Relaxed structures: Ru2NiCuAl4

Films of Ru2NiCuAl4 with (100) faces were cut to different thicknesses. Each has the bulk's composition, and bare surfaces. The in-plane lattice was held at the bulk's, and all atoms relaxed.

Ru2NiCuAl4 (I4mm), relaxed in PBEsol:
{"group": "I4mm", "cell": {"a": 4.012, "c": 12.694}, "sites": [["Al", "4b", 0, 0.5, 0.0035], ["Al", "4b", 0, 0.5, 0.2463], ["Cu", "2a", 0, 0, 0.3683], ["Ni", "2a", 0, 0, 0.633], ["Ru", "2a", 0, 0, 0.1217], ["Ru", "2a", 0, 0, 0.8773]]}

The (100) surface of Ru2NiCuAl4 (I4mm), 4.0 Å film, relaxed in r2SCAN:
16
Lattice="12.6981 0.0018 0 -0.0001 4.0195 0 0 0 15.0049" pbc="T T F"
Al 6.333 0.001 6.44
Ru 4.747 2.01 6.368
Al 3.16 0.001 6.512
Al 9.651 0.001 6.527
Ru 7.963 2.011 6.484
Al 12.604 0.002 6.646
Cu 1.608 2.01 6.584
Ni 11.074 2.011 6.618
Ni 4.725 0.001 8.387
Cu 7.957 0.001 8.421
Al 6.254 2.011 8.359
Ru 1.614 0 8.521
Al 3.301 2.01 8.478
Al 9.509 2.011 8.493
Ru 11.096 0.002 8.637
Al 12.682 2.012 8.565

The (100) surface of Ru2NiCuAl4 (I4mm), 4.0 Å film, relaxed in PBEsol:
16
Lattice="12.699 0.002 0 0 4.0108 0 0 0 15.0049" pbc="T T F"
Al 6.341 0.001 6.437
Ru 4.768 2.006 6.411
Al 3.189 0.001 6.466
Al 9.63 0.002 6.497
Al 12.588 0.002 6.583
Cu 1.627 2.006 6.562
Ru 7.954 2.007 6.561
Ni 11.044 2.007 6.618
Ru 1.604 0 8.443
Ni 4.695 0.001 8.387
Cu 7.976 0.001 8.443
Al 6.239 2.006 8.422
Al 3.28 2.006 8.508
Al 9.539 2.007 8.539
Ru 11.118 0.002 8.595
Al 12.691 2.007 8.567

The (100) surface of Ru2NiCuAl4 (I4mm), 6.0 Å film, relaxed in r2SCAN:
24
Lattice="12.6981 0.0018 0 -0.0001 4.0195 0 0 0 17.0092" pbc="T T F"
Al 6.344 0.001 6.401
Al 9.571 0.001 6.388
Al 3.229 0.001 6.477
Al 12.605 0.002 6.479
Ru 4.78 2.01 6.509
Cu 1.637 2.01 6.594
Ru 7.948 2.011 6.574
Ni 11.034 2.011 6.581
Ru 1.555 0 8.505
Ni 4.726 0.001 8.505
Cu 7.985 0.001 8.505
Ru 11.108 0.002 8.505
Al 3.27 2.01 8.505
Al 6.292 2.011 8.505
Al 9.539 2.011 8.505
Al 12.637 2.012 8.505
Cu 1.637 2.01 10.415
Ru 7.948 2.011 10.435
Ni 11.034 2.011 10.428
Al 3.229 0.001 10.533
Al 12.605 0.002 10.53
Ru 4.78 2.01 10.5
Al 6.344 0.001 10.609
Al 9.571 0.001 10.621

The (100) surface of Ru2NiCuAl4 (I4mm), 6.0 Å film, relaxed in PBEsol:
24
Lattice="12.699 0.002 0 0 4.0108 0 0 0 17.0092" pbc="T T F"
Al 6.352 0.001 6.369
Al 9.558 0.001 6.375
Al 3.239 0.001 6.472
Al 12.605 0.002 6.48
Ru 4.789 2.006 6.519
Cu 1.645 2.006 6.608
Ru 7.944 2.007 6.582
Ni 11.021 2.007 6.597
Ru 1.556 0 8.505
Ni 4.738 0.001 8.505
Cu 7.977 0.001 8.505
Ru 11.103 0.002 8.505
Al 3.277 2.006 8.505
Al 6.299 2.006 8.505
Al 9.527 2.007 8.505
Al 12.636 2.007 8.505
Cu 1.646 2.006 10.402
Ru 7.944 2.007 10.428
Ni 11.021 2.007 10.412
Al 3.239 0.001 10.537
Al 12.605 0.002 10.529
Ru 4.789 2.006 10.49
Al 6.352 0.001 10.64
Al 9.558 0.001 10.634

The (100) surface of Ru2NiCuAl4 (I4mm), 8.0 Å film, relaxed in r2SCAN:
32
Lattice="12.6981 0.0018 0 -0.0001 4.0195 0 0 0 19.0135" pbc="T T F"
Al 6.352 0.001 6.37
Al 9.691 0.001 6.415
Ru 4.738 2.01 6.435
Al 3.124 0.001 6.461
Al 12.598 0.002 6.491
Cu 1.487 2.01 6.577
Ru 7.994 2.011 6.554
Ni 11.147 2.011 6.632
Ni 4.658 0.001 8.428
Al 3.197 2.01 8.413
Al 6.284 2.011 8.383
Cu 8.041 0.001 8.461
Al 9.611 2.011 8.488
Ru 1.552 0 8.593
Ru 11.148 0.002 8.624
Al 12.65 2.012 8.572
Al 6.301 0.001 10.441
Ru 4.799 2.01 10.39
Ru 7.901 2.011 10.421
Al 3.262 0.001 10.525
Al 9.546 0.001 10.601
Al 12.633 0.002 10.63
Cu 1.692 2.01 10.553
Ni 11.007 2.011 10.586
Ni 4.798 0.001 12.381
Cu 7.836 0.001 12.437
Ru 1.644 0 12.459
Al 6.249 2.011 12.522
Ru 11.087 0.002 12.579
Al 0.003 2.01 12.643
Al 3.342 2.01 12.599
Al 9.473 2.011 12.552

The (100) surface of Ru2NiCuAl4 (I4mm), 8.0 Å film, relaxed in PBEsol:
32
Lattice="12.699 0.002 0 0 4.0108 0 0 0 19.0135" pbc="T T F"
Al 6.361 0.001 6.358
Al 9.674 0.002 6.406
Al 3.138 0.001 6.455
Al 12.597 0.002 6.488
Ru 4.75 2.006 6.454
Cu 1.5 2.006 6.587
Ru 7.996 2.007 6.579
Ni 11.125 2.007 6.642
Ni 4.662 0.001 8.436
Al 3.199 2.006 8.418
Al 6.287 2.006 8.399
Cu 8.038 0.001 8.472
Al 9.606 2.007 8.505
Ru 1.549 0 8.584
Ru 11.146 0.002 8.618
Al 12.65 2.007 8.567
Al 6.301 0.001 10.447
Ru 4.797 2.006 10.395
Ru 7.899 2.007 10.429
Al 3.257 0.001 10.509
Cu 1.689 2.006 10.542
Al 9.549 0.002 10.596
Al 12.637 0.002 10.615
Ni 11.012 2.007 10.578
Ru 1.646 0 12.434
Ni 4.776 0.001 12.372
Cu 7.85 0.001 12.426
Al 6.247 2.006 12.525
Ru 11.1 0.002 12.559
Al 3.324 2.006 12.608
Al 9.487 2.007 12.559
Al 0.011 2.005 12.656

The (100) surface of Ru2NiCuAl4 (I4mm), 10.0 Å film, relaxed in r2SCAN:
40
Lattice="12.6981 0.0018 0 -0.0001 4.0195 0 0 0 21.0179" pbc="T T F"
Al 6.337 0.001 6.396
Al 9.641 0.001 6.376
Al 12.617 0.002 6.448
Al 3.169 0.001 6.473
Ru 4.761 2.01 6.494
Cu 1.573 2.01 6.568
Ru 7.956 2.011 6.562
Ni 11.09 2.011 6.574
Ni 4.684 0.001 8.5
Cu 8.017 0.001 8.481
Ru 11.136 0.002 8.534
Al 3.223 2.01 8.46
Al 6.296 2.011 8.453
Al 9.575 2.011 8.466
Al 12.645 2.012 8.491
Ru 1.557 0 8.565
Al 3.249 0.001 10.509
Al 6.316 0.001 10.509
Al 9.548 0.001 10.509
Al 12.625 0.002 10.509
Cu 1.673 2.01 10.509
Ru 4.815 2.01 10.509
Ru 7.906 2.011 10.509
Ni 10.983 2.011 10.509
Ru 1.557 0 12.453
Ni 4.684 0.001 12.518
Cu 8.017 0.001 12.537
Ru 11.136 0.002 12.484
Al 12.645 2.012 12.527
Al 3.223 2.01 12.558
Al 6.296 2.011 12.565
Al 9.575 2.011 12.552
Ni 11.09 2.011 14.444
Al 3.169 0.001 14.545
Cu 1.573 2.01 14.45
Ru 4.761 2.01 14.524
Ru 7.956 2.011 14.456
Al 6.337 0.001 14.622
Al 9.641 0.001 14.642
Al 12.617 0.002 14.57

The (100) surface of Ru2NiCuAl4 (I4mm), 10.0 Å film, relaxed in PBEsol:
40
Lattice="12.699 0.002 0 0 4.0108 0 0 0 21.0179" pbc="T T F"
Al 6.344 0.001 6.372
Al 9.624 0.002 6.365
Al 3.18 0.001 6.47
Al 12.619 0.002 6.452
Ru 4.767 2.006 6.511
Cu 1.586 2.006 6.587
Ru 7.958 2.007 6.58
Ni 11.074 2.007 6.592
Ni 4.689 0.001 8.507
Cu 8.013 0.001 8.486
Ru 11.133 0.002 8.534
Al 3.228 2.006 8.471
Al 6.3 2.006 8.46
Al 9.568 2.007 8.48
Al 12.646 2.007 8.497
Ru 1.556 0 8.567
Al 3.248 0.001 10.509
Al 6.319 0.001 10.509
Al 9.547 0.002 10.509
Al 12.625 0.002 10.509
Cu 1.671 2.006 10.509
Ru 4.819 2.006 10.509
Ru 7.904 2.007 10.509
Ni 10.984 2.007 10.509
Ru 1.556 0 12.451
Ni 4.689 0.001 12.51
Cu 8.013 0.001 12.532
Ru 11.133 0.002 12.484
Al 3.228 2.006 12.547
Al 9.568 2.007 12.538
Al 12.646 2.007 12.522
Al 6.3 2.006 12.558
Cu 1.587 2.006 14.431
Ru 7.958 2.007 14.438
Ni 11.074 2.007 14.426
Al 3.18 0.001 14.548
Ru 4.767 2.006 14.507
Al 6.344 0.001 14.646
Al 12.619 0.002 14.566
Al 9.624 0.002 14.653
